Computed properties of Rb2CdGeSe4 (I-4)

Rb2CdGeSe4 was modelled from K2CdGeSe4 (I-4) by replacing K by Rb.

We optimised the atoms and lattice with plane-wave HSE06 in VASP, keeping the symmetry. We then ran G0W0@r2SCAN (VASP) on the result. For comparison we relaxed it with r2SCAN (VASP).

Computing times, on virtual CPUs of a shared Intel Xeon server
Method | k-points | One run
HSE06 (VASP) | 2×2×2 | 5.2 min on 1 CPU
r2SCAN (VASP) | 5×5×5 | 5 min on 1 CPU
MS-B86bl (VASP) | 5×5×5 | 4.9 min on 1 CPU
LAK (VASP) | 5×5×5 | 5.6 min on 1 CPU
TPSSh (VASP) | 3×3×3 | 2.1 min on 8 CPUs
G0W0@r2SCAN (VASP) | 3×3×3 | 23 min on 16 CPUs
evGW0@r2SCAN (VASP) | 2×2×2 | 19 min on 16 CPUs
One run is the wall time to compute the 8-atom cell from scratch, at fixed geometry with those k-points, plus any analysis of its bands, orbitals and charges, which differs between methods. Semilocal runs correct the energies, forces and stresses of HSE06 (VASP) for a coarse k-mesh, and a single run's time leaves them out.

The G0W0@r2SCAN gap is rough, as its basis and k-mesh aren't fully converged. Optical values are for the mean permittivity over polarisations, from direct transitions, broadened by 0.1 eV or more, and lack excitons, local fields and phonons. They have a k-mesh of their own (8×8×8), which can leave them a few per cent off. For G0W0@r2SCAN they come from the transitions of r2SCAN, all moved by the difference between the direct gaps, which can jump by a few tenths of an eV where that gap changes its k-point or its bands. For HSE06 they come from its own bands, often on a coarser mesh. The onset of absorption is not the band gap. In tests on known crystals, it was typically 23% too low in PBEsol and 8% too low in r2SCAN, but 9% too high with the hybrid HSE06. The HSE06 k-mesh is coarse, which can put its gap about 0.1 eV off.

data_Rb2CdGeSe4
_symmetry_space_group_name_H-M 'I-4'
_symmetry_Int_Tables_number 82
_cell_length_a 7.706
_cell_length_b 7.706
_cell_length_c 8.893
_cell_angle_alpha 90
_cell_angle_beta 90
_cell_angle_gamma 90
loop_
_atom_site_label
_atom_site_fract_x
_atom_site_fract_y
_atom_site_fract_z
Rb1 0 0 0
Rb2 0.5 0 0.25
Ge1 0 0.5 0.25
Se1 0.2171 0.3506 0.1135
Cd1 0 0 0.5

Property | Method and value
Band gap (eV) | HSE06 gives 2.52, G0W0@r2SCAN gives 3.00, r2SCAN gives 1.97
Formation energy (eV/atom) | HSE06 gives −0.896, r2SCAN gives −0.941
Volume per atom (Å³) | HSE06 gives 33.00, r2SCAN gives 32.50
Onset of strong absorption (10 per μm), in eV | HSE06 gives 3.27, G0W0@r2SCAN gives 3.63, r2SCAN gives 2.66

In HSE06 the gap is direct; the valence edge is mainly Se p; the conduction edge is mainly Se p and Se s. The self-consistent evGW0@r2SCAN in the program VASP gives a band gap of 3.20 eV. LDA in the program Quantum ESPRESSO disagrees on the volume per atom, giving 29.76 Å³.

At 0 K, the machine-learned potential PET-MAD-S 1.6 finds no imaginary vibration in a supercell of 64 atoms.